Relaxed structures: W5Mo3

One point defect at a time was put into W5Mo3: Mo vacancy (next to 2 Mo and 6 W); Mo vacancy (next to 6 Mo and 2 W); O interstitial. The perfect cell has 32 atoms. Its lattice was held, and the atoms relaxed.

W5Mo3 (Pmm2), relaxed in r2SCAN:
{"group": "Pmm2", "cell": {"a": 3.157, "b": 4.475, "c": 8.947}, "sites": [["Mo", "1b", 0, 0.5, 0.2502], ["Mo", "1c", 0.5, 0, 0.2503], ["Mo", "1d", 0.5, 0.5, 0.4996], ["W", "1a", 0, 0, 0.0005], ["W", "1a", 0, 0, 0.4995], ["W", "1b", 0, 0.5, 0.7497], ["W", "1c", 0.5, 0, 0.7498], ["W", "1d", 0.5, 0.5, 0.0005]]}

W5Mo3 (Pmm2), relaxed in PBEsol:
{"group": "Pmm2", "cell": {"a": 3.142, "b": 4.451, "c": 8.897}, "sites": [["Mo", "1b", 0, 0.5, 0.2503], ["Mo", "1c", 0.5, 0, 0.2504], ["Mo", "1d", 0.5, 0.5, 0.4993], ["W", "1a", 0, 0, 0.0007], ["W", "1a", 0, 0, 0.4992], ["W", "1b", 0, 0.5, 0.7496], ["W", "1c", 0.5, 0, 0.7497], ["W", "1d", 0.5, 0.5, 0.0008]]}

A neutral Mo vacancy (next to 2 Mo and 6 W) in W5Mo3 (Pmm2), 32-atom cell, relaxed in r2SCAN:
{"group": "Fmm2", "cell": {"a": 8.951, "b": 12.63, "c": 17.895}, "sites": [["Mo", "4a", 0, 0, 0.6251], ["Mo", "8b", 0.25, 0.25, 0.2495], ["Mo", "8c", 0, 0.1244, 0.7501], ["Mo", "8c", 0, 0.1248, 0.2488], ["Mo", "8c", 0, 0.2493, 0.1252], ["Mo", "8d", 0.2471, 0, 0.2488], ["W", "4a", 0, 0, 0.3751], ["W", "4a", 0, 0, 0.8744], ["W", "8b", 0.25, 0.25, 0.0003], ["W", "8c", 0, 0.1245, 0.0015], ["W", "8c", 0, 0.1247, 0.5], ["W", "8c", 0, 0.25, 0.3746], ["W", "8d", 0.2473, 0, 0.001], ["W", "16e", 0.2475, 0.1236, 0.1252], ["W", "16e", 0.2498, 0.1253, 0.8748]]}

A neutral Mo vacancy (next to 2 Mo and 6 W) in W5Mo3 (Pmm2), 32-atom cell, relaxed in PBEsol:
{"group": "Fmm2", "cell": {"a": 8.901, "b": 12.57, "c": 17.795}, "sites": [["Mo", "4a", 0, 0, 0.6253], ["Mo", "8b", 0.25, 0.25, 0.2493], ["Mo", "8c", 0, 0.1243, 0.7501], ["Mo", "8c", 0, 0.1247, 0.2486], ["Mo", "8c", 0, 0.2497, 0.1253], ["Mo", "8d", 0.2473, 0, 0.2488], ["W", "4a", 0, 0, 0.3746], ["W", "4a", 0, 0, 0.8746], ["W", "8b", 0.25, 0.25, 0.0005], ["W", "8c", 0, 0.1244, 0.0017], ["W", "8c", 0, 0.1246, 0.5], ["W", "8c", 0, 0.25, 0.3745], ["W", "8d", 0.2476, 0, 0.0011], ["W", "16e", 0.2475, 0.1236, 0.1254], ["W", "16e", 0.2499, 0.1252, 0.8747]]}

A neutral Mo vacancy (next to 6 Mo and 2 W) in W5Mo3 (Pmm2), 32-atom cell, relaxed in r2SCAN:
{"group": "Fmm2", "cell": {"a": 8.951, "b": 12.63, "c": 17.895}, "sites": [["Mo", "4a", 0, 0, 0.625], ["Mo", "8c", 0, 0.1245, 0.4999], ["Mo", "8c", 0, 0.1248, 0.0008], ["Mo", "8c", 0, 0.2492, 0.1249], ["Mo", "16e", 0.2482, 0.1238, 0.1249], ["W", "4a", 0, 0, 0.3755], ["W", "4a", 0, 0, 0.8749], ["W", "8b", 0.25, 0.25, 0.0007], ["W", "8b", 0.25, 0.25, 0.2495], ["W", "8c", 0, 0.1245, 0.2488], ["W", "8c", 0, 0.1248, 0.75], ["W", "8c", 0, 0.25, 0.8753], ["W", "8d", 0.2474, 0, 0.0014], ["W", "8d", 0.2477, 0, 0.2488], ["W", "16e", 0.2498, 0.1252, 0.375]]}

A neutral Mo vacancy (next to 6 Mo and 2 W) in W5Mo3 (Pmm2), 32-atom cell, relaxed in PBEsol:
{"group": "Fmm2", "cell": {"a": 8.901, "b": 12.57, "c": 17.795}, "sites": [["Mo", "4a", 0, 0, 0.6249], ["Mo", "8c", 0, 0.1244, 0.5], ["Mo", "8c", 0, 0.1248, 0.0011], ["Mo", "8c", 0, 0.2495, 0.1248], ["Mo", "16e", 0.2482, 0.1239, 0.1249], ["W", "4a", 0, 0, 0.3753], ["W", "4a", 0, 0, 0.8753], ["W", "8b", 0.25, 0.25, 0.0009], ["W", "8b", 0.25, 0.25, 0.2493], ["W", "8c", 0, 0.1244, 0.2485], ["W", "8c", 0, 0.1247, 0.7499], ["W", "8c", 0, 0.25, 0.8754], ["W", "8d", 0.2476, 0, 0.0015], ["W", "8d", 0.2479, 0, 0.2486], ["W", "16e", 0.2498, 0.1251, 0.3751]]}

A neutral O interstitial in W5Mo3 (Pmm2), 32-atom cell, relaxed in r2SCAN:
33
Lattice="-6.3148 4.4753 0 6.3148 4.4753 0 0 -4.4753 -8.9475" pbc="T T T"
W 0.005 -4.428 -8.923
W -1.587 -2.194 -8.918
W 1.554 -2.186 -8.893
W -3.168 0.033 -8.913
W -0.014 0.047 -8.914
W 3.15 0.093 -8.873
W -1.581 2.285 -8.905
W 1.575 2.284 -8.911
W -0.016 -2.214 -6.678
W -4.74 0.025 -6.686
W -1.588 0.024 -6.675
W 1.548 0.02 -6.709
W 4.736 0.023 -6.692
W -3.166 2.22 -6.718
W 0.002 2.262 -6.672
W 3.145 2.276 -6.674
W -3.214 4.29 -4.647
Mo -4.766 2.229 -4.456
Mo 1.542 2.286 -4.458
Mo 4.752 2.274 -4.454
W 0.02 4.466 -4.455
W -3.169 0.033 -4.433
W -0.003 0.029 -4.444
Mo -1.584 2.243 -4.438
O 3.463 1.126 -3.292
Mo 1.553 0.023 -2.193
Mo -1.579 0.062 -2.205
Mo -3.168 2.27 -2.206
Mo -0.001 2.275 -2.197
Mo -1.542 4.487 -2.185
Mo 1.556 4.551 -2.187
Mo 0.021 6.795 -2.185
Mo 3.105 2.507 -2.001
